Relaxed structures: CaBe2As2

Films of CaBe2As2 with (11-20) faces were cut to different thicknesses. Each has the bulk's composition, and bare surfaces. Indices refer to the conventional cell of the ordered crystal (P-3m1). The in-plane lattice was held at the bulk's, and all atoms relaxed.

The (11-20) surface of CaBe2As2 (P-3m1), 5.7 Å film, relaxed in LDA (GPAW):
15
Lattice="6.6588 0 0 0 6.6069 0 0 0 16.816" pbc="T T F"
As 4.767 1.114 6.408
Ca 0 3.303 6.444
As 1.892 5.493 6.408
Be 2.66 0.9 6.869
Be 3.999 5.707 6.869
Ca 0 0 8.408
Be 4.202 2.106 8.408
As 1.81 2.297 8.408
As 4.849 4.31 8.408
Be 2.456 4.501 8.408
Be 2.66 0.9 9.947
Be 3.999 5.707 9.947
As 4.767 1.114 10.408
Ca 0 3.303 10.372
As 1.892 5.493 10.408

The (11-20) surface of CaBe2As2 (P-3m1), 7.6 Å film, relaxed in LDA (GPAW):
20
Lattice="6.6588 0 0 0 6.6069 0 0 0 18.724" pbc="T T F"
As 4.754 1.127 6.411
As 1.904 5.48 6.411
Ca 0 3.303 6.512
Be 2.657 0.9 6.885
Be 4.002 5.707 6.885
Ca 0 0 8.268
As 1.827 2.243 8.426
Be 4.164 2.18 8.364
Be 2.495 4.427 8.364
As 4.832 4.364 8.426
As 4.832 1.06 10.298
As 1.827 5.547 10.298
Be 2.495 1.124 10.36
Be 4.164 5.483 10.36
Ca 0 3.303 10.456
Be 4.002 2.403 11.839
Be 2.657 4.204 11.839
Ca 0 0 12.212
As 1.904 2.176 12.313
As 4.754 4.431 12.313

The (11-20) surface of CaBe2As2 (P-3m1), 9.5 Å film, relaxed in LDA (GPAW):
25
Lattice="6.6588 0 0 0 6.6069 0 0 0 20.632" pbc="T T F"
As 4.765 1.121 6.412
As 1.893 5.486 6.412
Ca 0 3.303 6.477
Be 2.664 0.898 6.872
Be 3.995 5.709 6.872
Ca 0 0 8.317
As 1.833 2.248 8.405
Be 4.175 2.157 8.379
Be 2.483 4.45 8.379
As 4.825 4.359 8.405
Be 2.495 1.09 10.316
As 4.794 1.098 10.316
Ca 0 3.303 10.316
As 1.865 5.509 10.316
Be 4.163 5.517 10.316
As 1.833 2.248 12.227
As 4.825 4.359 12.227
Ca 0 0 12.315
Be 4.175 2.157 12.253
Be 2.483 4.45 12.253
Be 2.664 0.898 13.76
Be 3.995 5.709 13.76
As 4.765 1.121 14.22
Ca 0 3.303 14.155
As 1.893 5.486 14.22

The (11-20) surface of CaBe2As2 (P-3m1), 11.4 Å film, relaxed in LDA (GPAW):
30
Lattice="6.6588 0 0 0 6.6069 0 0 0 22.54" pbc="T T F"
As 4.758 1.128 6.42
As 1.9 5.479 6.42
Ca 0 3.303 6.484
Be 2.658 0.897 6.879
Be 4 5.71 6.879
Ca 0 0 8.297
As 1.823 2.244 8.41
Be 4.161 2.174 8.38
Be 2.498 4.433 8.38
As 4.836 4.363 8.41
Be 2.491 1.097 10.329
As 4.793 1.102 10.304
As 1.866 5.505 10.304
Be 4.168 5.51 10.329
Ca 0 3.303 10.361
Ca 0 0 12.179
As 1.866 2.201 12.236
Be 4.168 2.206 12.211
Be 2.491 4.401 12.211
As 4.793 4.406 12.236
As 4.836 1.06 14.13
As 1.823 5.547 14.13
Be 2.498 1.129 14.16
Ca 0 3.303 14.243
Be 4.161 5.478 14.16
Be 4 2.406 15.661
Be 2.658 4.201 15.661
Ca 0 0 16.056
As 1.9 2.175 16.12
As 4.758 4.431 16.12
